Relaxed structures from a DFT study of P on B's site in BN (P63/mmc)

They can include metastable forms and reference structures, such as a clean host or a free molecule. Learned potentials proposed many of the starting structures, and made any amorphous part.

A periodic cell (B47N48P), relaxed in DD-RSH-CAM:
96
Lattice="3.7508 -6.4965 6.5286 -7.5016 0 6.5286 -5.001 -8.662 0" pbc="T T T"
P -4.998 -7.215 1.037
B 0.002 -2.89 1.648
B -3.727 -9.411 1.724
B -2.465 -7.226 1.733
N -2.499 -5.776 1.69
B -1.247 -5.054 1.656
N -3.748 -3.594 1.744
N -1.249 -3.61 1.668
B -2.499 -2.888 1.716
N -2.512 -1.453 1.734
N 0.002 -1.446 1.678
B -1.268 -0.745 1.737
N -6.313 -7.975 1.758
N -3.687 -7.977 1.764
N -5.002 -5.704 1.773
B -3.74 -5.025 1.751
B -3.748 -12.273 4.82
N -2.496 -11.554 4.796
N 1.256 -5.054 4.791
N -4.998 -11.551 4.882
B -7.502 -10.105 4.911
B -4.999 -10.107 4.903
B -2.499 -10.11 4.864
N -8.753 -9.383 4.887
N -6.251 -9.385 4.916
N -3.748 -9.386 4.902
N -1.249 -9.386 4.877
B -8.757 -7.939 4.868
B -6.251 -7.94 4.915
B -3.752 -7.941 4.915
B -1.249 -7.941 4.895
N -7.504 -7.219 4.903
N -5.001 -7.219 4.937
N -2.499 -7.219 4.915
N 0.002 -7.218 4.875
B -7.503 -5.775 4.9
B -5.001 -5.777 4.921
B -2.499 -5.775 4.918
B 0.005 -5.774 4.861
N -6.253 -5.052 4.914
N -3.75 -5.053 4.923
N -1.247 -5.054 4.901
B -6.252 -3.608 4.9
B -3.751 -3.609 4.919
B -1.248 -3.61 4.902
N -5.002 -2.885 4.904
N -2.499 -2.887 4.917
B -5.005 -1.44 4.868
N -6.252 -12.272 8.142
B -7.5 -11.552 8.134
N -6.245 -7.941 8.146
N -3.754 -7.934 8.146
B -5.001 -7.214 8.126
N -5.005 -5.774 8.107
N -2.506 -5.775 8.12
B -6.252 -5.053 8.13
B -3.754 -5.055 8.114
N -6.25 -3.611 8.146
N -3.747 -3.614 8.116
N -3.752 -12.27 8.199
B -5.003 -11.548 8.163
N -9.986 -10.123 8.219
N -7.495 -10.11 8.153
N -5.001 -10.105 8.16
N -2.51 -10.086 8.247
B -8.74 -9.391 8.2
B -6.248 -9.384 8.151
B -3.758 -9.372 8.184
B -1.253 -9.375 8.24
N -8.729 -7.946 8.231
N -1.256 -7.937 8.198
B -7.488 -7.219 8.175
B -2.505 -7.215 8.152
B -0.009 -7.22 8.229
N -7.5 -5.776 8.155
N -0.021 -5.777 8.226
B -1.263 -5.053 8.16
B -4.993 -2.898 8.157
B -3.784 -13.719 8.251
B -2.513 -11.518 8.264
N -8.752 -13.715 11.043
B -7.511 -14.432 11.226
B -8.752 -12.282 11.224
B -4.992 -5.77 11.219
N -6.257 -13.715 11.328
B -6.254 -12.272 11.35
N -7.505 -11.553 11.322
B -3.751 -7.938 11.348
N -4.999 -7.214 11.319
N -2.503 -7.213 11.327
N -5.003 -11.55 11.405
B -7.502 -10.109 11.383
B -5.002 -10.106 11.406
N -6.252 -9.384 11.403
N -3.752 -9.382 11.404
B -6.248 -7.939 11.381

A periodic cell (B47N48P, charge -1, net moment 1 μB), relaxed in DD-RSH-CAM:
96
Lattice="3.7508 -6.4965 6.5286 -7.5016 0 6.5286 -5.001 -8.662 0" pbc="T T T"
N -6.308 -7.962 1.506
N -3.685 -7.976 1.5
N -5.009 -5.717 1.507
B -3.754 -5.032 1.522
N -3.753 -3.595 1.525
B -2.506 -2.884 1.542
N -2.514 -1.449 1.519
B -1.27 -0.73 1.521
B -3.739 -9.4 1.557
B -2.479 -7.219 1.561
N -2.502 -5.765 1.57
B -1.258 -5.049 1.603
N -1.256 -3.606 1.585
B -0.007 -2.883 1.596
N -0.008 -1.448 1.564
P -4.97 -7.245 2.317
B -3.753 -12.27 4.89
N -5.002 -11.549 4.909
N -2.503 -11.548 4.888
B -7.498 -10.104 4.929
B -2.506 -10.103 4.929
N -8.75 -9.382 4.897
N -1.254 -9.382 4.906
B -8.746 -7.938 4.904
B -1.257 -7.938 4.922
N -7.495 -7.218 4.95
N -0.004 -7.217 4.883
B -7.496 -5.776 4.932
B -0.002 -5.773 4.884
N -1.252 -5.052 4.902
N 1.248 -5.052 4.872
B -6.249 -3.615 4.906
B -3.75 -3.612 4.926
B -1.253 -3.608 4.903
N -5.001 -2.887 4.899
N -2.501 -2.886 4.905
B -5 -1.444 4.884
B -5.004 -10.105 4.968
N -6.252 -9.387 4.994
N -3.753 -9.382 4.997
B -6.235 -7.939 5.042
N -2.505 -7.218 4.986
B -4.996 -5.79 5.037
B -2.505 -5.774 4.957
N -6.247 -5.055 4.954
N -3.749 -5.05 4.986
B -3.763 -7.936 5.075
N -5.001 -7.218 5.254
B -3.776 -13.72 8.048
N -6.253 -12.272 8.147
N -3.752 -12.268 8.095
B -4.998 -11.551 8.138
B -2.506 -11.523 8.055
N -9.991 -10.123 8.115
N -2.51 -10.082 8.092
B -8.745 -9.388 8.136
B -3.755 -9.373 8.149
B -1.256 -9.374 8.088
N -8.732 -7.945 8.127
N -1.259 -7.934 8.114
B -0.011 -7.217 8.078
N -0.025 -5.777 8.073
B -1.263 -5.055 8.128
B -4.998 -2.895 8.149
B -7.501 -11.553 8.161
N -7.497 -10.111 8.165
N -5.001 -10.106 8.166
B -6.249 -9.385 8.177
N -6.247 -7.942 8.198
N -3.755 -7.934 8.186
B -7.493 -7.22 8.169
B -5.003 -7.214 8.186
B -2.506 -7.216 8.155
N -7.503 -5.776 8.173
N -5.006 -5.771 8.202
N -2.51 -5.775 8.162
B -6.257 -5.051 8.183
B -3.757 -5.055 8.179
N -6.253 -3.61 8.16
N -3.749 -3.614 8.166
B -7.502 -14.434 11.402
N -8.752 -13.713 11.382
N -6.249 -13.713 11.403
B -8.754 -12.271 11.406
B -6.25 -12.271 11.407
N -7.502 -11.547 11.399
N -4.999 -11.549 11.416
B -7.505 -10.104 11.409
B -5 -10.106 11.405
N -6.252 -9.383 11.397
N -3.75 -9.385 11.404
B -6.254 -7.938 11.399
B -3.75 -7.94 11.398
N -5.002 -7.217 11.393
N -2.5 -7.218 11.397
B -5.001 -5.772 11.399

A periodic cell (B47N48P, charge -2), relaxed in DD-RSH-CAM:
96
Lattice="3.7508 -6.4965 6.5286 -7.5016 0 6.5286 -5.001 -8.662 0" pbc="T T T"
N -6.307 -7.958 1.514
N -3.686 -7.968 1.513
N -5.011 -5.725 1.484
B -3.764 -5.036 1.513
N -3.754 -3.593 1.531
N -2.515 -1.448 1.534
B -1.269 -0.723 1.545
B -3.745 -9.387 1.602
B -2.489 -7.215 1.577
N -2.504 -5.76 1.564
B -1.264 -5.05 1.597
N -1.256 -3.608 1.583
B -2.506 -2.885 1.553
B -0.01 -2.877 1.596
N -0.01 -1.449 1.572
P -4.957 -7.276 2.392
B -3.753 -12.271 4.902
N -5.003 -11.551 4.92
N -2.505 -11.547 4.9
B -7.493 -10.105 4.933
B -2.511 -10.102 4.943
N -8.75 -9.379 4.894
N -1.256 -9.38 4.917
B -8.739 -7.935 4.883
B -1.263 -7.935 4.921
N -7.486 -7.218 4.899
N -0.007 -7.216 4.889
B -7.491 -5.778 4.893
B -2.509 -5.772 4.94
B -0.004 -5.772 4.885
N -6.244 -5.054 4.911
N -1.253 -5.052 4.9
N 1.247 -5.052 4.879
B -6.248 -3.62 4.892
B -3.749 -3.616 4.923
B -1.254 -3.608 4.905
N -5.001 -2.884 4.897
N -2.501 -2.886 4.911
B -4.998 -1.443 4.885
B -5.006 -10.106 4.977
N -6.252 -9.394 5
N -3.755 -9.384 5.015
B -6.217 -7.943 4.999
N -2.512 -7.218 4.972
B -4.989 -5.808 4.97
N -3.747 -5.047 4.972
B -3.774 -7.935 5.081
N -5.002 -7.217 5.282
B -3.766 -13.717 8.044
B -2.497 -11.529 8.033
N -6.253 -12.275 8.14
N -3.753 -12.263 8.076
B -4.994 -11.552 8.127
N -2.509 -10.082 8.091
B -3.75 -9.374 8.141
B -1.256 -9.375 8.096
N -8.732 -7.947 8.149
N -1.259 -7.934 8.117
B -2.504 -7.217 8.148
B -0.011 -7.214 8.092
N -0.022 -5.776 8.079
B -1.258 -5.059 8.125
B -7.501 -11.554 8.156
N -9.994 -10.123 8.152
N -7.495 -10.112 8.165
N -5 -10.106 8.154
B -8.748 -9.388 8.157
B -6.247 -9.384 8.168
N -6.246 -7.943 8.19
N -3.753 -7.934 8.175
B -7.496 -7.222 8.168
B -5.002 -7.215 8.171
N -7.503 -5.777 8.165
N -5.005 -5.773 8.187
N -2.509 -5.775 8.151
B -6.258 -5.05 8.169
B -3.757 -5.057 8.162
N -6.255 -3.612 8.155
N -3.748 -3.615 8.16
B -5 -2.894 8.158
B -7.501 -14.432 11.412
N -8.752 -13.71 11.391
N -6.248 -13.711 11.401
B -8.757 -12.269 11.421
B -6.25 -12.269 11.408
N -7.503 -11.545 11.405
N -4.999 -11.547 11.408
B -7.508 -10.101 11.419
B -5 -10.104 11.407
N -6.254 -9.38 11.406
N -3.751 -9.383 11.407
B -6.256 -7.934 11.409
B -3.751 -7.939 11.411
N -5.003 -7.215 11.403
N -2.502 -7.214 11.405
B -5.002 -5.769 11.412
